Relaxed structures: Ti3Nb2N5

Biaxial strain was applied to Ti3Nb2N5 in the (10-10) plane. Positive strain is tensile. Indices refer to the conventional cell of the ordered crystal (R-3m). On the cubic axes of the simpler crystal in which Ti and Nb aren't told apart, (10-10) is of the type {211}. The atoms and the rest of the lattice relaxed, so that the only stress is the imposed one.

Ti3Nb2N5 (R-3m), -1.2% biaxial strain in the (10-10) plane, relaxed in PBE (VASP):
{"group": "C2/m", "cell": {"a": 5.316, "b": 3.004, "c": 12.55, "beta": 97.78}, "sites": [["N", "2d", 0, 0.5, 0.5], ["N", "4i", 0.0937, 0, 0.2884], ["N", "4i", 0.1982, 0.5, 0.0971], ["Nb", "4i", 0.2041, 0, 0.6064], ["Ti", "2a", 0, 0, 0], ["Ti", "4i", 0.1039, 0.5, 0.8058]]}

Ti3Nb2N5 (R-3m), -2.4% biaxial strain in the (10-10) plane, relaxed in PBE (VASP):
{"group": "C2/m", "cell": {"a": 5.368, "b": 2.968, "c": 12.392, "beta": 97.61}, "sites": [["N", "2d", 0, 0.5, 0.5], ["N", "4i", 0.0913, 0, 0.2885], ["N", "4i", 0.1974, 0.5, 0.097], ["Nb", "4i", 0.2061, 0, 0.6063], ["Ti", "2a", 0, 0, 0], ["Ti", "4i", 0.1058, 0.5, 0.8059]]}

Ti3Nb2N5 (R-3m), -3.6% biaxial strain in the (10-10) plane, relaxed in PBE (VASP):
{"group": "C2/m", "cell": {"a": 5.429, "b": 2.931, "c": 12.232, "beta": 97.39}, "sites": [["N", "2d", 0, 0.5, 0.5], ["N", "4i", 0.0884, 0, 0.2886], ["N", "4i", 0.1965, 0.5, 0.097], ["Nb", "4i", 0.2084, 0, 0.6061], ["Ti", "2a", 0, 0, 0], ["Ti", "4i", 0.1081, 0.5, 0.8059]]}

Ti3Nb2N5 (R-3m), -3.6% biaxial strain in the (10-10) plane, other dimensions held, relaxed in PBE (VASP):
{"group": "C2/m", "cell": {"a": 5.267, "b": 2.931, "c": 12.259, "beta": 98.23}, "sites": [["N", "2d", 0, 0.5, 0.5], ["N", "4i", 0.0921, 0, 0.2875], ["N", "4i", 0.1975, 0.5, 0.0968], ["Nb", "4i", 0.2049, 0, 0.6067], ["Ti", "2a", 0, 0, 0], ["Ti", "4i", 0.1052, 0.5, 0.8065]]}
